Li2MgV3O8 (P31c)

The starting structure is that of Li2MnV3O8 (P31c), with Mn replaced by Mg.

VASP relaxed the atoms and the lattice in PBE+U, with PBE PAW potentials (Li_sv, O, Mg, V_pv), a 520 eV cutoff, Gaussian smearing of 0.05 eV, U = 3.25 eV on V d and 5×5×3 k-points along the computed cell's own vectors. r2SCAN was run once at that geometry, with no U, from the same starting spins. The spins are collinear and spin–orbit coupling is left out, so no moment has an orbital part. An atom's moment is the part within a sphere round it, so the atoms' moments needn't add up to the cell's. In a test, such moments on V to Ni lay typically 0.2 to 0.4 μB from measured ordered moments. In a test, a search of spin orders like the one below ended with antiparallel spins for three in four known antiferromagnets, and with parallel ones for seven in eight ferromagnets.

Computing times, on virtual CPUs of a shared server
Method | k-points | Work | Runs | Total CPU time
PBE+U (VASP) | 5×5×3 | 1 cell of 28 atoms, relaxed | 4 | 2.6 h
r2SCAN (VASP) | 5×5×3 | 1 cell of 28 atoms, fixed geometry | 1 | 50 min
A total includes any relaxation, mostly from another method's geometry, and further runs for band edges, spin states, other properties or references, whose cells and meshes can differ.

The PBE+U formation energy is against the pure elements, each relaxed by the same method but with no U on V. It includes the fitted corrections of Wang et al. (2021) that the Materials Project uses: −0.687 eV for each O and −1.700 eV for each V. In a test on known compounds, such values lay typically 0.05 eV per atom from measured enthalpies, and over 0.18 in one case of ten. It doesn't show whether the crystal is stable against other compounds.

The crystal is trigonal (P31c). Its 28-atom cell in extended XYZ format, in Å:
28
Lattice="5.8909 0 0 -2.9454 5.1017 0 0 0 9.7446" pbc="T T T"
Li 0 3.401 8.713
Li 0 0 9.715
Li 0 0 4.842
Li 2.945 1.701 3.841
O -1.503 4.371 5.917
O -1.361 2.719 3.218
O 0 3.401 0.979
O 0 0 3.053
O 0 0 7.925
O -0.088 1.614 5.917
O 0.09 4.921 3.218
O 1.271 2.564 3.218
O 1.442 0.731 1.045
O 1.592 4.218 5.917
O 1.584 2.383 8.09
O 3.035 0.181 8.09
O 2.945 1.701 5.851
O 2.857 3.487 1.045
O 4.217 2.538 8.09
O 4.537 0.884 1.045
Mg 0 3.401 4.826
Mg 2.945 1.701 9.698
V -1.503 4.15 2.084
V 0.103 1.725 2.084
V 1.4 4.328 2.084
V 1.443 0.952 6.957
V 3.048 3.376 6.957
V 4.345 0.774 6.957

Spin moments in μB, in the same order of atoms:
PBE+U: 0.00 0.00 0.00 0.00 −0.02 −0.04 0.01 0.01 0.01 −0.02 −0.04 −0.04 −0.02 −0.02 −0.04 −0.04 0.01 −0.02 −0.04 −0.02 0.00 0.00 1.03 1.03 1.03 1.03 1.03 1.03
r2SCAN: 0.00 0.00 0.00 0.00 −0.02 −0.05 0.02 0.02 0.02 −0.02 −0.05 −0.05 −0.02 −0.02 −0.05 −0.05 0.02 −0.02 −0.05 −0.02 0.00 0.00 1.00 1.00 1.00 1.00 1.00 1.00

Property | Method and value
Net spin moment of the 28-atom cell | PBE+U gives 6.00 μB, r2SCAN gives 6.00 μB
Formation energy | PBE+U gives −2.583 eV/atom
Volume | PBE+U gives 10.46 Å³ per atom

In PBE+U the state given has parallel spins, and a gap at the computed k-points. Its spins started with sizes of 3 μB on V. The crystal was first relaxed from a start with parallel spins, and two other patterns of signs were then tried at that geometry. The first state is the one given. The nearest other had antiparallel spins that cancel, and lay within 1 meV per atom of V of it, above or below. So small a difference leaves the true order open. The relaxation kept the symmetry of the atoms and their starting spins. Any distortions of under 0.02 Å were then averaged out.